Pb3Mn2O7 (I4/mmm)

The starting structure is that of Sr3V2O7 (I4/mmm), with V replaced by Mn, and Sr replaced by Pb.

Method
VASP relaxed the atoms and the lattice in PBE+U, with PBE PAW potentials (O, Mn_pv, Pb_d), a 520 eV cutoff, Gaussian smearing of 0.05 eV, U = 3.9 eV on Mn d and 6×6×6 k-points along the computed cell's own vectors. r2SCAN was run once at that geometry, with no U, from the same starting spins. The spins are collinear and spin–orbit coupling is left out, so no moment has an orbital part. An atom's moment is the part within a sphere round it, so the atoms' moments needn't add up to the cell's. In a test, such moments on V to Ni lay typically 0.2 to 0.4 μB from measured ordered moments. In a test, a search of spin orders like the one below ended with antiparallel spins for three in four known antiferromagnets, and with parallel ones for seven in eight ferromagnets.

Computing times, on virtual CPUs of a shared server
Method | k-points | Work | Runs | Total CPU time
PBE+U (VASP) | 6×6×6 | 1 cell of 12 atoms, relaxed | 8 | 4.7 h
r2SCAN (VASP) | 6×6×6 | 1 cell of 12 atoms, fixed geometry | 1 | 27 min
A total includes any relaxation, mostly from another method's geometry, and further runs for band edges, spin states, other properties or references, whose cells and meshes can differ.

A machine-learned potential finds that the relaxed structure, once disturbed, distorts and gains about 25 meV per atom or more. In a metal, r2SCAN tends to overstate moments. The PBE+U formation energy is against the pure elements, each relaxed by the same method but with no U on Mn. It includes the fitted corrections of Wang et al. (2021) that the Materials Project uses: −0.687 eV for each O and −1.668 eV for each Mn. In a test on known compounds, such values lay typically 0.05 eV per atom from measured enthalpies, and over 0.18 in one case of ten. It doesn't show whether the crystal is stable against other compounds.

Structure
The crystal is tetragonal, I4/mmm (No. 139), with a = 3.907 Å, c = 20.688 Å. These and the sites are of the conventional cell, and the computed one has 12 atoms.

Element | Site | Position | Spin moment in PBE+U (μB) | Spin moment in r2SCAN (μB)
O | 8g | 0, 1/2, 0.0977 | −0.10 | −0.01
O | 4e | 0, 0, 0.1906 | −0.16 | −0.07
O | 2a | 0, 0, 0 | −0.09 | 0.02
Mn | 4e | 0, 0, 0.0965 | 3.44 | 3.05
Pb | 4e | 0, 0, 0.3171 | −0.03 | −0.01
Pb | 2b | 0, 0, 1/2 | −0.01 | 0.00

Results
Property | Method and value
Net spin moment of the 12-atom cell | PBE+U gives 6.11 μB, r2SCAN gives 6.11 μB
Formation energy | PBE+U gives −1.589 eV/atom
Volume | PBE+U gives 13.15 Å³ per atom

In PBE+U the state given has parallel spins, and no gap or one of under 0.1 eV. Its spins started with sizes of 5 μB on Mn. The crystal was first relaxed from a start with parallel spins, and two other patterns of signs were then tried at that geometry. The first state is the one given. The nearest other had antiparallel spins that cancel, and lay 8 meV per atom of Mn above it. So small a difference leaves the true order open. The relaxation kept the symmetry of the atoms and their starting spins. Any distortions of under 0.02 Å were then averaged out.